Relaxed structures: Li4SrN2

In Li4SrN2, every Sr atom was replaced by Ca or Ba. Each began in the structure of Li4SrN2, and the atoms and the lattice relaxed within its symmetry.

Li4SrN2 (I41/amd), relaxed in vdW-DF2 (VASP):
{"group": "I4_1/amd", "origin": 2, "cell": {"a": 3.83, "c": 27.371}, "sites": [["Li", "8e", 0, 0.25, 0.2712], ["Li", "8e", 0, 0.25, 0.8028], ["N", "8e", 0, 0.25, 0.1941], ["Sr", "4b", 0, 0.25, 0.375]]}

Li4SrN2 (I41/amd), relaxed in r2SCAN (VASP):
{"group": "I4_1/amd", "origin": 2, "cell": {"a": 3.806, "c": 26.853}, "sites": [["Li", "8e", 0, 0.25, 0.3032], ["Li", "8e", 0, 0.25, 0.7712], ["N", "8e", 0, 0.25, 0.0566], ["Sr", "4a", 0, 0.25, 0.875]]}

Li4SrN2 (I41/amd), relaxed in PBEsol+D3 (SIESTA):
{"group": "I4_1/amd", "origin": 2, "cell": {"a": 3.78, "c": 26.588}, "sites": [["Li", "8e", 0, 0.25, 0.3027], ["Li", "8e", 0, 0.25, 0.7715], ["N", "8e", 0, 0.25, 0.0574], ["Sr", "4a", 0, 0.25, 0.875]]}

Li4CaN2 (I41/amd), relaxed in vdW-DF2 (VASP):
{"group": "I4_1/amd", "origin": 2, "cell": {"a": 3.773, "c": 25.869}, "sites": [["Ca", "4a", 0, 0.25, 0.875], ["Li", "8e", 0, 0.25, 0.3086], ["Li", "8e", 0, 0.25, 0.7715], ["N", "8e", 0, 0.25, 0.0598]]}

Li4CaN2 (I41/amd), relaxed in r2SCAN (VASP):
{"group": "I4_1/amd", "origin": 2, "cell": {"a": 3.759, "c": 25.425}, "sites": [["Ca", "4a", 0, 0.25, 0.875], ["Li", "8e", 0, 0.25, 0.309], ["Li", "8e", 0, 0.25, 0.7711], ["N", "8e", 0, 0.25, 0.0604]]}

Li4CaN2 (I41/amd), relaxed in PBEsol+D3 (SIESTA):
{"group": "I4_1/amd", "origin": 2, "cell": {"a": 3.738, "c": 25.166}, "sites": [["Ca", "4a", 0, 0.25, 0.875], ["Li", "8e", 0, 0.25, 0.3091], ["Li", "8e", 0, 0.25, 0.7714], ["N", "8e", 0, 0.25, 0.0613]]}

Li4BaN2 (I41/amd), relaxed in PBEsol (VASP):
{"group": "I4_1/amd", "origin": 2, "cell": {"a": 3.822, "c": 27.887}, "sites": [["Ba", "4a", 0, 0.25, 0.875], ["Li", "8e", 0, 0.25, 0.2992], ["Li", "8e", 0, 0.25, 0.7712], ["N", "8e", 0, 0.25, 0.0542]]}

Li4BaN2 (I41/amd), relaxed in vdW-DF2 (VASP):
{"group": "I4_1/amd", "origin": 2, "cell": {"a": 3.878, "c": 28.781}, "sites": [["Ba", "4a", 0, 0.25, 0.875], ["Li", "8e", 0, 0.25, 0.2987], ["Li", "8e", 0, 0.25, 0.7708], ["N", "8e", 0, 0.25, 0.0526]]}

Li4BaN2 (I41/amd), relaxed in r2SCAN (VASP):
{"group": "I4_1/amd", "origin": 2, "cell": {"a": 3.843, "c": 28.127}, "sites": [["Ba", "4a", 0, 0.25, 0.875], ["Li", "8e", 0, 0.25, 0.2991], ["Li", "8e", 0, 0.25, 0.7708], ["N", "8e", 0, 0.25, 0.0536]]}

Li4BaN2 (I41/amd), relaxed in PBEsol+D3 (SIESTA):
{"group": "I4_1/amd", "origin": 2, "cell": {"a": 3.822, "c": 27.887}, "sites": [["Ba", "4b", 0, 0.25, 0.375], ["Li", "8e", 0, 0.25, 0.2714], ["Li", "8e", 0, 0.25, 0.799], ["N", "8e", 0, 0.25, 0.1957]]}

Li4CaN2 (I41/amd), held on the lattice of Li4SrN2, relaxed in PBEsol (VASP):
{"group": "I4_1/amd", "origin": 2, "cell": {"a": 3.787, "c": 26.701}, "sites": [["Ca", "4a", 0, 0.25, 0.875], ["Li", "8e", 0, 0.25, 0.3087], ["Li", "8e", 0, 0.25, 0.7729], ["N", "8e", 0, 0.25, 0.0609]]}

Li4CaN2 (I41/amd), held on the lattice of Li4SrN2, relaxed in vdW-DF2 (VASP):
{"group": "I4_1/amd", "origin": 2, "cell": {"a": 3.833, "c": 27.34}, "sites": [["Ca", "4a", 0, 0.25, 0.875], ["Li", "8e", 0, 0.25, 0.3085], ["Li", "8e", 0, 0.25, 0.7731], ["N", "8e", 0, 0.25, 0.0601]]}

Li4CaN2 (I41/amd), held on the lattice of Li4SrN2, relaxed in r2SCAN (VASP):
{"group": "I4_1/amd", "origin": 2, "cell": {"a": 3.806, "c": 26.843}, "sites": [["Ca", "4a", 0, 0.25, 0.875], ["Li", "8e", 0, 0.25, 0.3083], ["Li", "8e", 0, 0.25, 0.7723], ["N", "8e", 0, 0.25, 0.0602]]}

Li4CaN2 (I41/amd), held on the lattice of Li4SrN2, relaxed in PBEsol+D3 (SIESTA):
{"group": "I4_1/amd", "origin": 2, "cell": {"a": 3.78, "c": 26.593}, "sites": [["Ca", "4a", 0, 0.25, 0.875], ["Li", "8e", 0, 0.25, 0.3083], ["Li", "8e", 0, 0.25, 0.7726], ["N", "8e", 0, 0.25, 0.0612]]}
